Crystal record: TaIrGe (P-62m)

This crystal was built from TaNiGe (P-62m) by replacing Ni by Ir.

Our DFT code relaxed the cell in r2SCAN, with our DFT code's soft PAW datasets, plane waves to 500 eV, Gaussian smearing of 0.1 eV. That geometry also served for the hybrid HSE06 (our DFT code). A copy was also relaxed with PBEsol (our DFT code) and the machine-learned potential PET-OMat-S.

Computing times, on virtual CPUs of a shared AMD EPYC server
Method | k-points | One run
r2SCAN (our DFT code) | 6×6×9 | 64 s on 1 CPU
r2SCAN (GPAW) | 6×6×9 | not given
PBEsol (our DFT code) | 6×6×9 | 36 s on 1 CPU
r2SCAN (our DFT code, second run) | 6×6×9 | 39 s on 1 CPU
HSE06 (our DFT code) | 6×6×9 | 54 s on 8 CPUs
PET-OMat-S | n/a | under 1 s on 1 CPU
One run is the wall time to compute the 9-atom cell from scratch, at fixed geometry with those k-points, plus any analysis of its bands, orbitals and charges, which differs between methods.

HSE06 tends to make a metal's bands too wide and its moments too large, so a GGA is often nearer to measurement. The density of states is a broadened average over interpolated bands, and can be 20% or more from the value at the Fermi level itself.

Property | Method and value
Formation energy (eV/atom) | r2SCAN gives −0.399, PBEsol gives −0.402, PET-OMat-S gives −0.377
Volume per atom (Å³) | r2SCAN gives 15.52, PBEsol gives 15.35, PET-OMat-S gives 15.81
Bulk modulus (GPa) | PBEsol gives 253
Density of states at E_F (states/eV per atom) | r2SCAN gives 0.75, HSE06 gives 0.58, PBEsol gives 0.81
Shear modulus (GPa) | PBEsol gives 87
Debye temperature from elasticity (K) | PBEsol gives 313
Highest phonon at Γ (cm⁻¹) | PBEsol gives 282, PET-OMat-S gives 274

It has no band gap in r2SCAN, and the states at the Fermi level are mainly Ta d and Ir d. It has none in HSE06 either.

A sample of this composition has been made, with a cell that fits F-43m (Yan et al., 2015).

At 0 K, PBEsol finds an imaginary vibration in a supercell of 144 atoms, which may only come from too few k-points.

The crystal is hexagonal (P-62m). Its primitive cell in POSCAR format:
TaIrGe
1.0
6.4859 0 0
-3.2429 5.6169 0
0 0 3.8342
Ir Ge Ta
3 3 3
Direct
0.7415 0 0.5
0.2585 0.2585 0.5
0 0.7415 0.5
0 0 0
0.3333 0.6667 0.5
0.6667 0.3333 0.5
0.4162 0 0
0.5838 0.5838 0
0 0.4162 0